Computed properties of NbRe2 (P-3m1)

This crystal was derived from NbMo2 (P-3m1; itself made from Mo by substitution) by replacing Mo by Re.

The geometry is from PBEsol (GPAW, 500 eV cutoff) under symmetry constraints. Values from the machine-learned potential MACE-MPA-0 follow a separate relaxation.

Computing times, on virtual CPUs of a shared server
Method | k-points | One run
PBEsol (GPAW) | 15×15×6 | 55 s on 2 CPUs
r2SCAN (VASP) | 15×15×6 | not given
MACE-MPA-0 | n/a | under 1 s on 1 CPU
One run is the wall time to compute the 3-atom cell from scratch, at fixed geometry with those k-points, plus any analysis of its bands, orbitals and charges, which differs between methods.

The cell's proportions changed by 23% as it relaxed. A machine-learned potential finds that this structure, once disturbed, distorts and gains at least 118 meV per atom. The density of states is a broadened average over interpolated bands, and can be 20% or more from the value at the Fermi level itself. The Fermi velocity is from interpolated bands, which at times puts it 10 to 20% too low.

The crystal is trigonal (P-3m1). Its primitive cell in fractional coordinates:
a, b, c = 2.78, 2.78, 6.996 Å; α, β, γ = 90°, 90°, 120°
Nb 0 0 0
Re 0.3333 0.6667 0.3486
Re 0.6667 0.3333 0.6514

At 0 K, PBEsol finds no imaginary vibration at the zone centre, though MACE-MPA-0 finds almost no stiffness against one strain. In PBEsol it is unstable against its elements.

Property | PBEsol | MACE-MPA-0
Formation energy (eV/atom) | 0.129 | 0.143
Volume per atom (Å³) | 15.60 | 16.56
Density of states at E_F (states/eV per atom) | 0.82 | n/a
Highest phonon at Γ (cm⁻¹) | 222 | 147
Mean Fermi velocity (10⁵ m/s) | 5.3 | n/a

It has no band gap in PBEsol, and the states at the Fermi level are mainly Re d and Nb d.